Computed properties of Bi2Sb2STeSe4 (Pm)

Bi2Sb2STeSe4 was modelled from Bi2Sb2STe5 (Pm; itself made from Bi2Te3 by substitution) by replacing 80% of the Te by Se in an ordered pattern.

We optimised the atoms and lattice with plane-wave PBE+D3(BJ) in VASP, keeping the symmetry. We then ran the hybrid PBE0@PBE (GPAW) on the result.

Computing times, on virtual CPUs of a shared server
Method | k-points | One run
PBE+D3(BJ) (VASP) | 4×6×3 | not given
PBE0@PBE (GPAW) | 2×3×2 | 2.4 min on 2 CPUs
One run is the wall time to compute the 10-atom cell from scratch, at fixed geometry with those k-points, plus any analysis of its bands, orbitals and charges, which differs between methods.

Spin-orbit coupling is left out of the properties listed below, though the crystal holds Bi and Te. The formation energy's elemental references include the S8 molecule.

{"space_group": "Pm (No. 6)", "abc_angstrom": [7.112, 4.096, 9.849], "angles": [90, 104.31, 90], "sites": [["S", "1a", 0.7913, 0, 0.3429], ["Sb", "1b", 0.0942, 0.5, 0.8092], ["Sb", "1b", 0.898, 0.5, 0.1997], ["Se", "1a", 0.0023, 0, 0.0106], ["Te", "1a", 0.1916, 0, 0.6215], ["Se", "1b", 0.2851, 0.5, 0.3675], ["Se", "1b", 0.5031, 0.5, 0.003], ["Se", "1b", 0.7233, 0.5, 0.6384], ["Bi", "1a", 0.6055, 0, 0.8041], ["Bi", "1a", 0.4055, 0, 0.2031]]}

Property | Method and value
Band gap (eV) | PBE+D3(BJ) gives 0.26, PBE0@PBE gives 1.06
Formation energy (eV/atom) | PBE+D3(BJ) gives −0.317
Volume per atom (Å³) | PBE+D3(BJ) gives 27.80

At 0 K, the machine-learned potential PET-OMAD-S+D3(BJ) finds no imaginary vibration in a supercell of 80 atoms. Its PBE+D3(BJ) energy of mixing from Bi2Sb2STe5 and Bi2Sb2SSe5 in the Pm structure is −6 meV/atom.